Relaxed structures: SrWO4

The crystal structure of SrWO4 was changed from I41/a to Cmc21 or P2/c. The composition was held, and the atoms and the lattice relaxed within each structure's symmetry.

SrWO4 (I41/a), relaxed in PBEsol (our DFT code):
{"group": "I4_1/a", "origin": 2, "cell": {"a": 5.405, "c": 11.836}, "sites": [["O", "16f", 0.1436, 0.4857, 0.2085], ["Sr", "4b", 0, 0.25, 0.625], ["W", "4a", 0, 0.25, 0.125]]}

SrWO4 (I41/a), relaxed in AM05 (VASP):
{"group": "I4_1/a", "origin": 2, "cell": {"a": 5.443, "c": 11.949}, "sites": [["O", "16f", 0.1413, 0.486, 0.2079], ["Sr", "4b", 0, 0.25, 0.625], ["W", "4a", 0, 0.25, 0.125]]}

SrWO4 (Cmc21), relaxed in PBEsol (our DFT code):
{"group": "Cmc2_1", "cell": {"a": 3.868, "b": 14.547, "c": 5.694}, "sites": [["O", "4a", 0, 0.0812, 0.0649], ["O", "4a", 0, 0.3064, 0.7302], ["O", "4a", 0, 0.3427, 0.2757], ["O", "4a", 0, 0.4751, 0.873], ["Sr", "4a", 0, 0.1624, 0.493], ["W", "4a", 0, 0.4106, 0.5381]]}

SrWO4 (P2/c), relaxed in PBEsol (our DFT code):
{"group": "P2/c", "cell": {"a": 5.369, "b": 5.783, "c": 5.332, "beta": 94.84}, "sites": [["O", "4g", 0.2756, 0.1175, 0.1192], ["O", "4g", 0.2907, 0.4312, 0.4961], ["Sr", "2e", 0, 0.2344, 0.75], ["W", "2f", 0.5, 0.3199, 0.25]]}

SrWO4 (P2/c), relaxed in AM05 (VASP):
{"group": "P2/c", "cell": {"a": 5.406, "b": 5.85, "c": 5.339, "beta": 94.9}, "sites": [["O", "4g", 0.275, 0.1221, 0.1219], ["O", "4g", 0.293, 0.4302, 0.5011], ["Sr", "2e", 0, 0.2331, 0.75], ["W", "2f", 0.5, 0.3236, 0.25]]}
